Relaxed structures from a DFT study of Ba on W's site in WS2 (P63/mmc)

They can include metastable forms and reference structures, such as a clean host or a free molecule. Learned potentials proposed many of the starting structures, and made any amorphous part.

A periodic cell (BaS36W17, charge -2), relaxed in r2SCAN+rVV10:
54
Lattice="9.5115 0 0 4.7557 8.2372 0 0 0 12.4942" pbc="T T T"
S 1.899 0.738 1.413
S 7.681 0.773 1.435
S 9.52 4.047 1.406
S 4.791 0.874 1.454
S 11.082 6.472 1.469
S 3.072 3.608 1.596
S 6.361 3.65 1.604
S 4.752 6.404 1.602
S 7.947 6.431 1.562
W 3.337 1.718 3.118
W 6.209 1.754 3.118
Ba 9.563 1.875 3.133
W 4.704 4.531 3.119
W 7.937 4.67 3.12
W 11.078 4.773 3.117
W 12.57 7.249 3.12
W 6.408 7.277 3.12
W 9.537 7.346 3.118
S 3.07 3.608 4.639
S 6.361 3.649 4.633
S 4.751 6.402 4.638
S 7.948 6.431 4.676
S 1.908 0.732 4.83
S 7.673 0.767 4.81
S 4.791 0.873 4.782
S 9.519 4.058 4.839
S 11.082 6.469 4.767
S 3.17 1.829 7.808
S 6.34 1.828 7.807
S 9.51 1.83 7.804
S 4.754 4.575 7.802
S 7.92 4.574 7.808
S 11.096 4.576 7.807
S 6.336 7.319 7.809
S 9.508 7.32 7.809
S 12.681 7.323 7.805
W 1.589 0.919 9.368
W 4.76 0.919 9.369
W 7.932 0.92 9.367
W 3.177 3.665 9.367
W 6.34 3.663 9.367
W 9.515 3.665 9.367
W 4.757 6.407 9.368
W 7.927 6.409 9.367
W 11.101 6.411 9.366
S 3.169 1.829 10.929
S 6.342 1.828 10.931
S 9.51 1.83 10.93
S 4.755 4.574 10.932
S 7.921 4.573 10.926
S 11.097 4.576 10.926
S 6.336 7.319 10.927
S 9.509 7.318 10.926
S 12.681 7.322 10.928

A periodic cell (BaS36W17, charge -2, atomic moments summing to 1.6 μB), relaxed in r2SCAN+rVV10:
54
Lattice="9.5115 0 0 4.7557 8.2372 0 0 0 12.4942" pbc="T T T"
S 1.883 0.746 1.425
S 7.645 0.755 1.428
S 9.513 4.01 1.43
S 4.767 0.886 1.498
S 7.96 6.428 1.529
S 11.074 6.436 1.504
S 3.137 3.644 1.594
S 6.364 3.654 1.592
S 4.758 6.43 1.592
W 3.283 1.753 3.118
W 6.23 1.775 3.119
Ba 9.517 1.835 3.134
W 4.745 4.569 3.119
W 7.928 4.693 3.121
W 11.084 4.711 3.119
W 6.439 7.264 3.118
W 9.519 7.329 3.118
W 12.581 7.256 3.118
S 3.137 3.643 4.643
S 6.363 3.653 4.646
S 4.759 6.431 4.646
S 4.766 0.884 4.738
S 7.959 6.431 4.707
S 11.075 6.435 4.732
S 1.894 0.74 4.816
S 7.635 0.749 4.817
S 9.512 4.02 4.819
S 3.171 1.831 7.808
S 6.34 1.83 7.807
S 9.511 1.83 7.805
S 4.754 4.576 7.803
S 7.922 4.575 7.807
S 11.097 4.576 7.806
S 6.338 7.321 7.808
S 9.509 7.322 7.808
S 12.681 7.323 7.805
W 1.59 0.919 9.368
W 4.76 0.921 9.368
W 7.931 0.92 9.367
W 3.177 3.666 9.367
W 6.342 3.665 9.368
W 9.516 3.666 9.366
W 4.758 6.408 9.367
W 7.928 6.41 9.367
W 11.102 6.41 9.366
S 3.17 1.83 10.93
S 6.341 1.829 10.929
S 9.511 1.831 10.93
S 4.755 4.575 10.932
S 7.924 4.574 10.926
S 11.097 4.576 10.927
S 6.338 7.319 10.928
S 9.511 7.319 10.927
S 12.681 7.321 10.928

A periodic cell (BaS36W17), relaxed in r2SCAN+rVV10:
54
Lattice="9.5115 0 0 4.7557 8.2372 0 0 0 12.4942" pbc="T T T"
S 2.143 0.607 1.373
S 7.419 0.628 1.373
S 9.52 4.301 1.369
S 4.775 0.892 1.579
S 6.373 3.649 1.642
S 4.758 6.433 1.642
S 7.996 6.449 1.596
S 11.082 6.441 1.591
S 3.102 3.623 1.66
Ba 9.546 1.853 2.355
W 7.934 4.711 3.144
W 6.459 7.258 3.141
W 3.308 1.754 3.214
W 6.241 1.778 3.196
W 4.741 4.561 3.188
W 11.095 4.726 3.204
W 9.533 7.337 3.213
W 12.588 7.265 3.187
S 7.872 0.885 4.646
S 1.688 0.865 4.651
S 3.133 3.643 4.73
S 6.385 3.664 4.702
S 9.518 3.774 4.657
S 4.777 6.437 4.7
S 4.784 0.899 4.844
S 7.956 6.423 4.794
S 11.097 6.436 4.831
S 3.177 1.834 7.814
S 6.357 1.834 7.814
S 9.523 1.838 7.824
S 4.767 4.583 7.805
S 7.942 4.579 7.815
S 11.103 4.58 7.814
S 6.352 7.335 7.815
S 9.525 7.331 7.815
S 12.693 7.335 7.813
W 1.601 0.926 9.384
W 4.772 0.927 9.372
W 7.942 0.926 9.382
W 3.189 3.672 9.367
W 6.354 3.672 9.368
W 9.527 3.673 9.383
W 4.771 6.415 9.367
W 7.942 6.417 9.37
W 11.114 6.417 9.371
S 3.189 1.843 10.93
S 6.347 1.843 10.93
S 4.767 4.582 10.932
S 7.927 4.586 10.929
S 11.119 4.586 10.928
S 6.35 7.318 10.929
S 9.524 7.327 10.932
S 12.696 7.32 10.929
S 9.523 1.838 10.953

A periodic cell (BaS36W17, atomic moments summing to 1.6 μB), relaxed in r2SCAN+rVV10:
54
Lattice="9.5115 0 0 4.7557 8.2372 0 0 0 12.4942" pbc="T T T"
S 7.338 0.569 1.345
S 2.134 0.64 1.385
S 9.55 4.309 1.37
S 4.762 0.894 1.61
S 3.191 3.668 1.644
S 7.97 6.45 1.62
S 11.08 6.436 1.614
S 6.415 3.628 1.664
S 4.772 6.446 1.656
Ba 9.462 1.821 2.256
W 3.256 1.804 3.199
W 6.246 1.76 3.218
W 4.788 4.577 3.2
W 7.966 4.706 3.185
W 11.123 4.668 3.191
W 6.445 7.285 3.184
W 9.516 7.332 3.223
W 12.604 7.261 3.2
S 1.61 0.909 4.632
S 7.882 0.888 4.646
S 9.521 3.721 4.634
S 3.178 3.668 4.737
S 6.407 3.65 4.729
S 4.778 6.436 4.734
S 4.738 0.91 4.823
S 7.948 6.432 4.812
S 11.098 6.406 4.811
S 3.178 1.834 7.812
S 6.358 1.833 7.809
S 9.525 1.838 7.822
S 4.77 4.583 7.802
S 7.946 4.581 7.81
S 11.104 4.58 7.81
S 6.355 7.337 7.811
S 9.525 7.33 7.812
S 12.694 7.335 7.81
W 1.603 0.927 9.381
W 4.773 0.927 9.368
W 7.943 0.926 9.379
W 3.191 3.673 9.363
W 6.357 3.673 9.361
W 9.529 3.674 9.38
W 4.774 6.416 9.363
W 7.943 6.418 9.367
W 11.114 6.417 9.367
S 3.191 1.845 10.928
S 6.348 1.844 10.925
S 9.523 1.838 10.95
S 4.771 4.583 10.927
S 7.929 4.587 10.925
S 11.121 4.587 10.926
S 6.351 7.319 10.926
S 9.525 7.327 10.93
S 12.698 7.319 10.924

A periodic cell (BaS36W17, charge +2), relaxed in r2SCAN+rVV10:
54
Lattice="9.5115 0 0 4.7557 8.2372 0 0 0 12.4942" pbc="T T T"
S 2.231 0.598 1.381
S 7.267 0.557 1.395
S 9.548 4.345 1.387
S 4.762 0.879 1.596
S 11.068 6.435 1.611
S 3.144 3.642 1.671
S 6.371 3.63 1.68
S 7.966 6.422 1.655
S 4.746 6.462 1.68
Ba 9.486 1.787 2.011
W 3.274 1.78 3.239
W 6.221 1.776 3.247
W 4.742 4.569 3.227
W 7.943 4.665 3.205
W 11.1 4.683 3.226
W 6.44 7.287 3.204
W 9.514 7.324 3.247
W 12.567 7.255 3.238
S 1.587 0.916 4.606
S 7.934 0.921 4.603
S 9.514 3.654 4.607
S 3.133 3.644 4.765
S 6.376 3.651 4.757
S 4.762 6.445 4.754
S 7.936 6.406 4.821
S 4.75 0.9 4.864
S 11.077 6.408 4.853
S 3.165 1.824 7.782
S 6.345 1.822 7.78
S 9.512 1.83 7.794
S 4.755 4.575 7.769
S 7.935 4.571 7.777
S 11.088 4.572 7.778
S 6.343 7.331 7.779
S 9.509 7.323 7.785
S 12.678 7.328 7.779
W 1.59 0.918 9.344
W 4.761 0.921 9.334
W 7.933 0.917 9.341
W 3.178 3.667 9.324
W 6.345 3.665 9.322
W 9.517 3.669 9.343
W 4.761 6.412 9.323
W 7.932 6.409 9.329
W 11.1 6.409 9.33
S 3.177 1.839 10.889
S 6.337 1.837 10.887
S 9.511 1.829 10.911
S 4.757 4.577 10.885
S 7.915 4.579 10.887
S 11.106 4.58 10.886
S 6.338 7.31 10.888
S 9.51 7.318 10.893
S 12.684 7.312 10.886

A periodic cell (BaS36W17, charge -1, atomic moments summing to 0.8 μB), relaxed in r2SCAN+rVV10:
54
Lattice="9.5115 0 0 4.7557 8.2372 0 0 0 12.4942" pbc="T T T"
S 2.072 0.637 1.389
S 7.45 0.638 1.353
S 9.517 4.266 1.367
S 4.767 0.882 1.575
S 3.14 3.64 1.648
S 6.396 3.642 1.64
S 4.767 6.417 1.638
S 11.08 6.444 1.599
S 7.986 6.463 1.588
Ba 9.516 1.867 2.523
W 7.94 4.721 3.146
W 3.287 1.766 3.196
W 6.239 1.771 3.186
W 4.767 4.558 3.177
W 11.103 4.694 3.183
W 6.447 7.258 3.15
W 9.521 7.338 3.205
W 12.616 7.268 3.172
S 1.691 0.861 4.683
S 7.834 0.863 4.682
S 3.154 3.656 4.714
S 6.4 3.655 4.696
S 9.516 3.811 4.696
S 4.773 6.421 4.702
S 4.768 0.899 4.828
S 7.955 6.434 4.796
S 11.106 6.426 4.795
S 3.179 1.834 7.811
S 6.356 1.834 7.81
S 9.523 1.837 7.818
S 4.768 4.583 7.804
S 7.941 4.581 7.81
S 11.105 4.58 7.81
S 6.352 7.333 7.811
S 9.524 7.33 7.81
S 12.693 7.333 7.809
W 1.603 0.927 9.377
W 4.774 0.927 9.37
W 7.943 0.926 9.376
W 3.19 3.672 9.366
W 6.356 3.672 9.366
W 9.529 3.674 9.376
W 4.773 6.416 9.366
W 7.943 6.417 9.367
W 11.115 6.417 9.368
S 3.187 1.84 10.929
S 6.35 1.839 10.929
S 9.523 1.838 10.939
S 4.768 4.582 10.927
S 7.931 4.585 10.926
S 11.116 4.585 10.927
S 6.352 7.321 10.927
S 9.524 7.326 10.928
S 12.695 7.322 10.927

A periodic cell (BaS36W17, charge -1, atomic moments summing to 2.4 μB), relaxed in r2SCAN+rVV10:
54
Lattice="9.5115 0 0 4.7557 8.2372 0 0 0 12.4942" pbc="T T T"
S 7.44 0.637 1.355
S 2.092 0.656 1.358
S 9.539 4.228 1.361
S 4.776 0.891 1.588
S 6.376 3.65 1.641
S 3.167 3.658 1.635
S 4.763 6.447 1.643
S 7.968 6.433 1.612
S 11.083 6.441 1.591
Ba 9.508 1.822 2.52
W 3.269 1.776 3.18
W 6.254 1.777 3.186
W 4.764 4.58 3.179
W 7.948 4.674 3.168
W 11.099 4.687 3.177
W 6.439 7.289 3.17
W 9.526 7.332 3.198
W 12.593 7.272 3.184
S 1.693 0.867 4.699
S 7.854 0.872 4.702
S 3.163 3.658 4.711
S 6.377 3.662 4.712
S 9.525 3.78 4.697
S 4.774 6.438 4.713
S 4.769 0.906 4.802
S 7.949 6.419 4.772
S 11.095 6.422 4.798
S 3.181 1.835 7.809
S 6.356 1.835 7.809
S 9.524 1.838 7.815
S 4.768 4.584 7.8
S 7.942 4.582 7.809
S 11.106 4.582 7.808
S 6.354 7.334 7.81
S 9.523 7.329 7.81
S 12.694 7.334 7.808
W 1.602 0.927 9.376
W 4.773 0.927 9.368
W 7.943 0.927 9.375
W 3.19 3.673 9.364
W 6.355 3.673 9.363
W 9.528 3.673 9.376
W 4.772 6.415 9.364
W 7.942 6.417 9.368
W 11.113 6.417 9.367
S 3.189 1.843 10.927
S 6.349 1.843 10.927
S 9.524 1.838 10.943
S 4.769 4.584 10.929
S 7.93 4.585 10.926
S 11.118 4.586 10.926
S 6.35 7.321 10.926
S 9.524 7.328 10.931
S 12.697 7.322 10.925

A periodic cell (BaS36W17, charge +1, atomic moments summing to 0.8 μB), relaxed in r2SCAN+rVV10:
54
Lattice="9.5115 0 0 4.7557 8.2372 0 0 0 12.4942" pbc="T T T"
S 2.195 0.594 1.368
S 7.319 0.579 1.366
S 9.529 4.334 1.363
S 4.763 0.884 1.583
S 6.366 3.635 1.65
S 7.973 6.433 1.614
S 11.07 6.433 1.595
S 3.12 3.629 1.654
S 4.746 6.443 1.65
Ba 9.504 1.813 2.12
W 3.28 1.764 3.22
W 6.229 1.774 3.213
W 4.737 4.56 3.2
W 7.931 4.682 3.163
W 11.09 4.695 3.205
W 6.439 7.267 3.163
W 9.516 7.326 3.222
W 12.574 7.258 3.203
S 1.617 0.894 4.606
S 7.913 0.908 4.602
S 9.508 3.697 4.608
S 3.127 3.64 4.74
S 6.376 3.654 4.722
S 4.764 6.436 4.72
S 4.762 0.895 4.843
S 7.938 6.41 4.798
S 11.082 6.416 4.831
S 3.165 1.825 7.796
S 6.345 1.824 7.795
S 9.511 1.83 7.809
S 4.755 4.575 7.786
S 7.933 4.571 7.795
S 11.089 4.571 7.795
S 6.341 7.33 7.796
S 9.511 7.323 7.797
S 12.68 7.328 7.795
W 3.177 3.665 9.345
W 6.343 3.664 9.344
W 4.76 6.409 9.345
W 7.931 6.409 9.348
W 11.101 6.409 9.349
W 1.589 0.919 9.364
W 4.761 0.92 9.352
W 7.931 0.918 9.362
W 9.516 3.667 9.363
S 3.178 1.837 10.909
S 6.335 1.836 10.908
S 9.51 1.83 10.934
S 4.756 4.575 10.908
S 7.914 4.579 10.907
S 11.107 4.579 10.907
S 6.338 7.31 10.908
S 9.511 7.318 10.912
S 12.684 7.311 10.907

A periodic cell (BaS36W17, charge -4), relaxed in r2SCAN+rVV10:
54
Lattice="9.5115 0 0 4.7557 8.2372 0 0 0 12.4942" pbc="T T T"
S 1.861 0.749 1.415
S 7.647 0.745 1.398
S 9.514 3.958 1.413
S 4.759 0.878 1.516
S 7.94 6.405 1.542
S 11.079 6.413 1.521
S 3.156 3.64 1.596
S 6.35 3.645 1.583
S 4.758 6.408 1.591
W 3.262 1.748 3.125
W 6.235 1.77 3.119
Ba 9.493 1.802 3.122
W 4.758 4.565 3.123
W 7.926 4.654 3.117
W 11.082 4.673 3.122
W 12.591 7.239 3.128
W 6.421 7.257 3.13
W 9.512 7.309 3.124
S 4.763 0.877 4.731
S 3.157 3.639 4.651
S 6.354 3.644 4.655
S 4.757 6.403 4.666
S 7.943 6.399 4.706
S 11.078 6.409 4.728
S 1.857 0.748 4.839
S 7.65 0.743 4.849
S 9.516 3.961 4.827
S 3.171 1.816 7.807
S 6.34 1.816 7.805
S 9.511 1.817 7.805
S 4.755 4.563 7.796
S 7.918 4.561 7.807
S 11.099 4.563 7.805
S 6.336 7.304 7.807
S 9.51 7.309 7.803
S 12.681 7.311 7.802
W 1.59 0.903 9.371
W 4.759 0.904 9.372
W 7.928 0.904 9.371
W 6.337 3.647 9.37
W 3.177 3.651 9.371
W 9.514 3.653 9.37
W 4.754 6.392 9.371
W 7.927 6.394 9.371
W 11.1 6.396 9.37
S 3.172 1.817 10.938
S 6.342 1.814 10.94
S 9.511 1.817 10.937
S 4.756 4.562 10.945
S 7.92 4.56 10.934
S 11.098 4.563 10.934
S 6.336 7.302 10.935
S 9.511 7.307 10.938
S 12.682 7.307 10.936

A periodic cell (BaS36W17, charge -3, atomic moments summing to 0.9 μB), relaxed in r2SCAN+rVV10:
54
Lattice="9.5115 0 0 4.7557 8.2372 0 0 0 12.4942" pbc="T T T"
S 1.883 0.746 1.411
S 7.675 0.772 1.42
S 9.513 4.016 1.408
S 4.781 0.882 1.486
S 7.946 6.427 1.546
S 11.083 6.455 1.497
S 3.116 3.631 1.6
S 6.353 3.657 1.592
S 4.757 6.412 1.594
W 3.295 1.731 3.119
W 6.233 1.774 3.117
Ba 9.537 1.852 3.13
W 4.731 4.557 3.119
W 7.927 4.672 3.117
W 11.07 4.731 3.117
W 6.413 7.272 3.122
W 9.526 7.335 3.119
W 12.592 7.259 3.122
S 3.115 3.631 4.637
S 6.354 3.656 4.642
S 4.756 6.409 4.649
S 7.948 6.426 4.691
S 11.082 6.452 4.74
S 1.889 0.742 4.835
S 7.668 0.766 4.825
S 4.782 0.881 4.75
S 9.514 4.026 4.834
S 3.171 1.829 7.805
S 6.34 1.828 7.804
S 9.511 1.831 7.803
S 4.755 4.576 7.799
S 7.921 4.574 7.806
S 11.097 4.577 7.804
S 6.337 7.32 7.807
S 9.509 7.321 7.805
S 12.681 7.325 7.801
W 1.59 0.919 9.367
W 4.761 0.919 9.368
W 7.932 0.92 9.367
W 3.178 3.665 9.367
W 6.34 3.662 9.367
W 9.516 3.666 9.367
W 4.756 6.407 9.368
W 7.928 6.41 9.367
W 11.102 6.412 9.366
S 3.17 1.829 10.932
S 6.343 1.827 10.934
S 9.511 1.831 10.932
S 4.755 4.575 10.935
S 7.922 4.574 10.927
S 11.097 4.577 10.928
S 6.336 7.319 10.929
S 9.51 7.319 10.93
S 12.681 7.322 10.93

A periodic cell (BaS76W37, charge -2, atomic moments summing to 1.6 μB), relaxed in r2SCAN+rVV10:
114
Lattice="-11.0967 -8.2372 0 -12.6819 5.4914 0 -6.341 0 -12.4942" pbc="T T T"
S -17.462 -4.154 -11.035
S -28.161 -2.058 -11.046
S -25.219 -1.894 -10.955
S -15.849 -1.688 -10.955
S -8.239 0.736 -11.012
S -14.258 0.909 -10.951
S -15.732 3.577 -10.954
S -23.709 -4.604 -10.945
S -20.561 -4.594 -10.897
S -14.359 -4.631 -10.882
S -12.733 -1.886 -10.944
S -9.621 -1.907 -10.948
S -22.145 -1.835 -10.938
S -19.053 -1.676 -10.947
S -23.826 0.882 -10.938
S -11.2 0.858 -10.947
S -20.633 0.976 -10.94
S -17.454 0.986 -10.943
S -19.027 3.726 -10.894
W -14.085 -6.535 -9.37
Ba -17.372 -6.387 -9.353
W -25.268 -3.712 -9.372
W -22.146 -3.672 -9.372
W -12.735 -3.705 -9.371
W -19.05 -3.462 -9.37
W -15.88 -3.453 -9.37
W -11.178 -0.97 -9.372
W -8.078 -1.003 -9.371
W -23.721 -0.943 -9.372
W -14.265 -0.887 -9.373
W -20.617 -0.832 -9.372
W -17.448 -0.811 -9.372
W -22.259 1.803 -9.372
W -15.815 1.808 -9.373
W -12.704 1.807 -9.373
W -9.656 1.757 -9.37
W -19.041 1.887 -9.372
W -17.269 4.46 -9.37
S -14.358 -4.631 -7.859
S -20.562 -4.593 -7.844
S -11.143 -4.61 -7.807
S -25.216 -1.894 -7.789
S -12.733 -1.885 -7.8
S -9.622 -1.908 -7.796
S -22.144 -1.834 -7.806
S -19.054 -1.673 -7.797
S -15.848 -1.685 -7.789
S -14.258 0.909 -7.794
S -11.203 0.858 -7.796
S -20.633 0.976 -7.804
S -17.453 0.987 -7.803
S -15.73 3.574 -7.791
S -12.612 3.633 -7.8
S -19.026 3.725 -7.849
S -15.467 -7.557 -7.687
S -17.462 -4.141 -7.698
S -8.249 0.73 -7.722
S -17.436 -6.406 -4.703
S -14.259 -6.406 -4.684
S -11.096 -6.406 -4.67
S -22.194 -3.656 -4.681
S -19.03 -3.657 -4.689
S -15.847 -3.659 -4.69
S -12.68 -3.664 -4.681
S -9.517 -3.664 -4.679
S -20.613 -0.915 -4.679
S -17.439 -0.915 -4.686
S -14.265 -0.914 -4.684
S -11.098 -0.917 -4.686
S -7.926 -0.921 -4.69
S -4.755 -0.921 -4.687
S -19.025 1.83 -4.686
S -15.853 1.831 -4.683
S -12.684 1.833 -4.684
S -9.516 1.835 -4.691
S -14.267 4.581 -4.68
W -12.682 -7.321 -3.112
W -20.609 -4.575 -3.124
W -17.438 -4.574 -3.136
W -14.267 -4.575 -3.122
W -11.098 -4.575 -3.11
W -7.926 -4.575 -3.122
W -22.193 -1.83 -3.11
W -19.023 -1.83 -3.124
W -15.852 -1.83 -3.126
W -12.682 -1.83 -3.122
W -9.511 -1.83 -3.124
W -6.341 -1.831 -3.124
W -17.439 0.916 -3.124
W -14.267 0.917 -3.123
W -11.097 0.916 -3.126
W -7.926 0.916 -3.137
W -4.755 0.916 -3.133
W -15.852 3.662 -3.122
W -12.682 3.662 -3.122
S -14.275 -6.405 -1.56
S -22.193 -3.667 -1.557
S -19.02 -3.663 -1.566
S -15.856 -3.662 -1.566
S -12.689 -3.658 -1.557
S -9.508 -3.657 -1.557
S -6.341 -3.661 -1.561
S -20.602 -0.912 -1.557
S -17.436 -0.916 -1.564
S -14.269 -0.915 -1.563
S -11.096 -0.913 -1.563
S -7.925 -0.91 -1.568
S -4.757 -0.912 -1.565
S -15.854 1.83 -1.563
S -12.681 1.831 -1.561
S -9.508 1.827 -1.569
S -6.343 1.831 -1.576
S -14.268 4.572 -1.557
S -11.097 -6.406 -1.544

A periodic cell (BaS76W37), relaxed in r2SCAN+rVV10:
114
Lattice="-11.0967 -8.2372 0 -12.6819 5.4914 0 -6.341 0 -12.4942" pbc="T T T"
S -17.48 -3.81 -11.173
S -27.878 -2.248 -11.176
S -8.473 0.6 -11.163
S -23.708 -4.614 -10.866
S -20.588 -4.567 -10.917
S -14.378 -4.643 -10.871
S -9.655 -1.955 -10.894
S -25.145 -1.906 -10.888
S -12.739 -1.883 -10.866
S -19.084 -1.581 -10.886
S -15.815 -1.619 -10.885
S -11.262 0.85 -10.891
S -23.818 0.877 -10.858
S -20.646 0.967 -10.861
S -17.437 0.989 -10.856
S -15.667 3.491 -10.881
S -19.015 3.681 -10.916
S -22.142 -1.816 -10.849
S -14.249 0.904 -10.837
Ba -17.343 -6.357 -10.338
W -14.076 -6.553 -9.363
W -19.052 -3.451 -9.418
W -15.888 -3.431 -9.358
W -8.06 -0.988 -9.402
W -9.638 1.756 -9.402
W -17.27 4.453 -9.417
W -25.257 -3.716 -9.295
W -22.14 -3.675 -9.314
W -12.736 -3.708 -9.309
W -11.171 -0.969 -9.307
W -23.716 -0.932 -9.277
W -14.248 -0.893 -9.265
W -20.618 -0.826 -9.274
W -17.445 -0.804 -9.293
W -22.252 1.8 -9.285
W -15.812 1.796 -9.26
W -12.692 1.817 -9.271
W -19.044 1.887 -9.314
S -15.725 -7.386 -7.969
S -17.438 -4.442 -7.972
S -7.959 0.892 -8.018
S -20.512 -4.611 -7.848
S -14.382 -4.648 -7.84
S -9.561 -1.856 -7.754
S -6.332 -1.726 -7.85
S -11.152 -4.593 -7.72
S -25.263 -1.885 -7.725
S -22.144 -1.851 -7.718
S -12.708 -1.901 -7.718
S -19.029 -1.75 -7.74
S -15.862 -1.731 -7.714
S -14.243 0.909 -7.681
S -11.116 0.875 -7.745
S -20.619 0.987 -7.714
S -17.475 0.988 -7.713
S -15.785 3.635 -7.734
S -12.596 3.647 -7.713
S -17.436 -6.405 -4.688
S -14.262 -6.411 -4.677
S -22.19 -3.655 -4.671
S -19.022 -3.659 -4.682
S -15.855 -3.658 -4.684
S -12.679 -3.662 -4.67
S -9.517 -3.661 -4.669
S -20.612 -0.916 -4.67
S -17.438 -0.913 -4.674
S -14.266 -0.914 -4.673
S -11.096 -0.915 -4.675
S -7.926 -0.914 -4.683
S -4.754 -0.914 -4.68
S -19.022 1.835 -4.676
S -15.853 1.832 -4.672
S -12.681 1.83 -4.674
S -9.511 1.83 -4.683
S -14.267 4.582 -4.669
S -11.095 -6.406 -4.65
W -12.686 -7.323 -3.099
W -20.604 -4.579 -3.118
W -17.438 -4.575 -3.122
W -14.273 -4.575 -3.122
W -11.097 -4.57 -3.098
W -7.923 -4.572 -3.116
W -22.188 -1.832 -3.098
W -19.02 -1.831 -3.115
W -15.853 -1.83 -3.116
W -12.682 -1.827 -3.113
W -9.509 -1.826 -3.115
W -6.34 -1.827 -3.117
W -17.439 0.917 -3.113
W -14.267 0.916 -3.112
W -11.094 0.916 -3.116
W -7.924 0.917 -3.123
W -4.758 0.917 -3.12
W -15.854 3.661 -3.113
W -12.68 3.658 -3.117
S -14.282 -6.398 -1.557
S -22.19 -3.677 -1.556
S -19.02 -3.663 -1.555
S -15.856 -3.661 -1.557
S -12.699 -3.655 -1.556
S -9.498 -3.652 -1.554
S -6.34 -3.656 -1.552
S -20.594 -0.906 -1.554
S -17.435 -0.914 -1.553
S -14.27 -0.913 -1.552
S -11.095 -0.913 -1.551
S -7.923 -0.909 -1.557
S -4.757 -0.911 -1.554
S -15.854 1.83 -1.551
S -12.68 1.829 -1.552
S -9.507 1.828 -1.558
S -6.343 1.833 -1.561
S -14.266 4.564 -1.554
S -11.095 -6.406 -1.528

A periodic cell (BaS76W37, charge -1, atomic moments summing to 0.9 μB), relaxed in r2SCAN+rVV10:
114
Lattice="-11.0967 -8.2372 0 -12.6819 5.4914 0 -6.341 0 -12.4942" pbc="T T T"
S -17.469 -3.916 -11.139
S -27.934 -2.189 -11.146
S -8.483 0.606 -11.138
S -23.715 -4.614 -10.868
S -20.588 -4.581 -10.899
S -14.329 -4.622 -10.883
S -9.67 -1.961 -10.896
S -25.153 -1.906 -10.893
S -12.749 -1.879 -10.873
S -22.139 -1.824 -10.861
S -19.074 -1.615 -10.889
S -15.83 -1.641 -10.891
S -11.284 0.845 -10.89
S -23.814 0.868 -10.865
S -14.268 0.906 -10.852
S -20.642 0.968 -10.866
S -17.447 0.988 -10.867
S -15.688 3.516 -10.887
S -19.027 3.712 -10.89
Ba -17.398 -6.412 -10.102
W -14.08 -6.524 -9.378
W -19.044 -3.466 -9.391
W -15.872 -3.464 -9.372
W -8.1 -1.002 -9.382
W -9.672 1.748 -9.391
W -17.262 4.465 -9.386
W -25.266 -3.714 -9.3
W -22.143 -3.674 -9.316
W -12.732 -3.706 -9.317
W -11.188 -0.975 -9.307
W -23.712 -0.945 -9.287
W -14.266 -0.889 -9.278
W -20.617 -0.833 -9.286
W -17.449 -0.809 -9.302
W -22.259 1.794 -9.291
W -15.824 1.799 -9.274
W -12.716 1.811 -9.278
W -19.044 1.89 -9.316
S -15.691 -7.415 -7.906
S -17.45 -4.415 -7.921
S -8.053 0.839 -7.931
S -20.53 -4.617 -7.839
S -14.362 -4.641 -7.842
S -6.346 -1.727 -7.843
S -11.151 -4.606 -7.728
S -25.269 -1.88 -7.735
S -22.142 -1.851 -7.724
S -12.729 -1.898 -7.725
S -9.594 -1.879 -7.745
S -19.035 -1.739 -7.743
S -15.868 -1.746 -7.729
S -14.265 0.906 -7.691
S -11.154 0.866 -7.741
S -20.621 0.981 -7.725
S -17.477 0.984 -7.722
S -15.774 3.621 -7.732
S -12.606 3.646 -7.721
S -17.437 -6.406 -4.688
S -14.261 -6.41 -4.674
S -22.191 -3.655 -4.668
S -19.023 -3.658 -4.68
S -15.853 -3.658 -4.682
S -12.677 -3.662 -4.667
S -9.517 -3.662 -4.665
S -20.612 -0.915 -4.666
S -17.438 -0.913 -4.673
S -14.265 -0.914 -4.67
S -11.097 -0.916 -4.671
S -7.927 -0.916 -4.68
S -4.753 -0.915 -4.678
S -19.022 1.834 -4.673
S -15.852 1.832 -4.669
S -12.682 1.83 -4.671
S -9.512 1.83 -4.68
S -14.266 4.582 -4.666
S -11.094 -6.405 -4.648
W -12.685 -7.322 -3.096
W -20.604 -4.578 -3.115
W -17.438 -4.575 -3.121
W -14.271 -4.574 -3.117
W -11.097 -4.572 -3.093
W -7.923 -4.572 -3.111
W -22.189 -1.832 -3.094
W -19.02 -1.83 -3.112
W -15.852 -1.83 -3.113
W -12.682 -1.829 -3.108
W -9.51 -1.827 -3.11
W -6.34 -1.827 -3.114
W -17.438 0.917 -3.11
W -14.267 0.916 -3.109
W -11.095 0.915 -3.111
W -7.925 0.917 -3.121
W -4.757 0.917 -3.119
W -15.854 3.662 -3.11
W -12.68 3.659 -3.112
S -14.281 -6.399 -1.553
S -19.019 -3.663 -1.553
S -15.856 -3.661 -1.554
S -17.435 -0.915 -1.55
S -7.922 -0.908 -1.554
S -4.757 -0.91 -1.551
S -9.506 1.828 -1.555
S -6.343 1.833 -1.559
S -11.096 -6.407 -1.524
S -22.19 -3.675 -1.55
S -12.697 -3.656 -1.549
S -9.5 -3.653 -1.547
S -6.339 -3.656 -1.548
S -20.595 -0.908 -1.548
S -14.27 -0.914 -1.548
S -11.095 -0.913 -1.546
S -15.854 1.83 -1.548
S -12.68 1.83 -1.547
S -14.266 4.566 -1.548
